Tetragonal Ti4NiAl11 from first principles

The starting structure is Materials Project mp-1217228.

VASP relaxed the atoms and the lattice in PBE, with PBE PAW potentials (Al, Ti_pv, Ni_pv), a 520 eV cutoff, Gaussian smearing of 0.1 eV and 7×7×2 k-points along the computed cell's own vectors. The spins are collinear and spin–orbit coupling is left out, so no moment has an orbital part. An atom's moment is the part within a sphere round it, so the atoms' moments needn't add up to the cell's.

Computing times, on virtual CPUs of a shared server
Method | k-points | Work | Runs | Total CPU time
PBE (VASP) | 7×7×2 | 1 cell of 16 atoms, relaxed | 3 | 25 min
A total includes any relaxation, mostly from another method's geometry, and further runs for band edges, spin states, other properties or references, whose cells and meshes can differ.

The PBE formation energy is against the pure elements, each relaxed by the same method, and has no fitted corrections. In a test on known compounds, such values lay typically 0.05 eV per atom from measured enthalpies, and over 0.18 in one case of ten. It doesn't show whether the crystal is stable against other compounds.

Net spin moment of the 16-atom cell: PBE gives 0.76 μB
Formation energy: PBE gives −0.394 eV/atom
Volume: PBE gives 15.48 Å³ per atom

In PBE the state given has parallel spins, and no gap or one of under 0.1 eV. Its spins started with sizes of 1.5 μB on Ni. The crystal was relaxed from a start with parallel spins. No other order was tried, so the true one is left open. The relaxation kept the symmetry of the atoms and their starting spins. Any distortions of under 0.02 Å were then averaged out.

The crystal is tetragonal, P4mm (No. 99), with a = 3.897 Å, c = 16.311 Å. These and the sites are of the conventional cell, and the computed one has 16 atoms.

Element | Site | Position | Spin moment in PBE (μB)
Al | 2c | 0, 1/2, 0.0092 | 0.00
Al | 2c | 0, 1/2, 0.4980 | 0.00
Al | 2c | 0, 1/2, 0.2400 | 0.00
Al | 2c | 0, 1/2, 0.7530 | 0.00
Al | 1a | 0, 0, 0.6250 | 0.00
Al | 1a | 0, 0, 0.3661 | 0.00
Al | 1b | 1/2, 1/2, 0.8796 | 0.00
Ti | 1b | 1/2, 1/2, 0.3796 | 0.08
Ti | 1a | 0, 0, 0.8874 | −0.02
Ti | 1a | 0, 0, 0.1205 | 0.30
Ti | 1b | 1/2, 1/2, 0.6191 | 0.00
Ni | 1b | 1/2, 1/2, 0.1221 | 0.26